Crystal record: ZrNbPd12Sb2 (I4/mmm)

This crystal was built from ZrPd6Sb (P4/mmm) by replacing 50% of the Zr by Nb in an ordered pattern.

r2SCAN: meta-GGA DFT (our DFT code), gave the structure
HSE06: hybrid DFT (our DFT code), relaxed for itself
PBEsol: plane-wave DFT (our DFT code), relaxed for itself
PET-MAD-S 1.6: machine-learned potential, relaxed for itself

Computing times, on virtual CPUs of a shared AMD EPYC server
Method | k-points | One run
r2SCAN (our DFT code) | 6×6×6 | 2 min on 1 CPU
r2SCAN (VASP) | 6×6×6 | not given
PBEsol (our DFT code) | 6×6×6 | 78 s on 1 CPU
SCAN+rVV10 (VASP) | 6×6×6 | not given
r2SCAN+SOC (our DFT code) | 6×6×6 | 1.7 min on 4 CPUs
HSE06 (our DFT code) | 6×6×6 | 60 s on 16 CPUs
HSEsol (our DFT code) | 6×6×6 | 59 s on 16 CPUs
PET-MAD-S 1.6 | n/a | under 1 s on 1 CPU
One run is the wall time to compute the 16-atom cell from scratch, at fixed geometry with those k-points, plus any analysis of its bands, orbitals and charges, which differs between methods.

HSE06 tends to make a metal's bands too wide and its moments too large, so a GGA is often nearer to measurement. The density of states is a broadened average over interpolated bands, and can be 20% or more from the value at the Fermi level itself.

The crystal is tetragonal (I4/mmm). Its primitive cell in extended XYZ format, in Å:
16
Lattice="5.6764 0 3.9617 0 5.6764 3.9617 -5.6764 0 3.9617" pbc="T T T"
Nb 0 0 0
Zr 0 0 3.962
Pd 0 2.827 7.923
Pd 0 2.85 3.962
Pd -2.85 0 3.962
Pd 2.85 0 3.962
Pd 1.382 1.382 1.956
Pd 1.382 1.382 5.968
Pd -1.382 4.295 5.918
Pd -1.382 4.295 9.929
Pd -1.382 1.382 5.968
Pd -1.382 1.382 1.956
Pd 1.382 4.295 9.929
Pd 1.382 4.295 5.918
Sb -2.838 2.838 3.962
Sb 2.838 2.838 3.962

At 0 K, PBEsol finds no imaginary vibration at the zone centre.

Property | r2SCAN | HSE06 | PBEsol | PET-MAD-S 1.6
Formation energy (eV/atom) | −0.487 | −0.645 | −0.507 | −0.503
Volume per atom (Å³) | 15.96 | 15.82 | 15.60 | 16.06
Bulk modulus (GPa) | n/a | n/a | 189 | 142
Density of states within 0.4 eV of E_F (states/eV per atom) | 0.46 | 0.36 | 0.49 | n/a
Shear modulus (GPa) | n/a | n/a | 68 | 50
Debye temperature from elasticity (K) | n/a | n/a | 328 | 284

It has no band gap in r2SCAN. It has none in HSE06 or HSEsol either.